Relaxed structures: Ga2PBr

In Ga2PBr, every P atom was replaced by As or Bi. Each began in the structure of Ga2PBr, and the atoms and the lattice relaxed within its symmetry.

Ga2AsBr (R3m), held on the lattice of Ga2PBr, relaxed in rev-vdW-DF2 (VASP):
{"group": "R3m", "cell": {"a": 3.902, "c": 24.127}, "sites": [["As", "3a", 0, 0, 0.7608], ["Br", "3a", 0, 0, 0.2231], ["Ga", "3a", 0, 0, 0.0619], ["Ga", "3a", 0, 0, 0.9541]]}
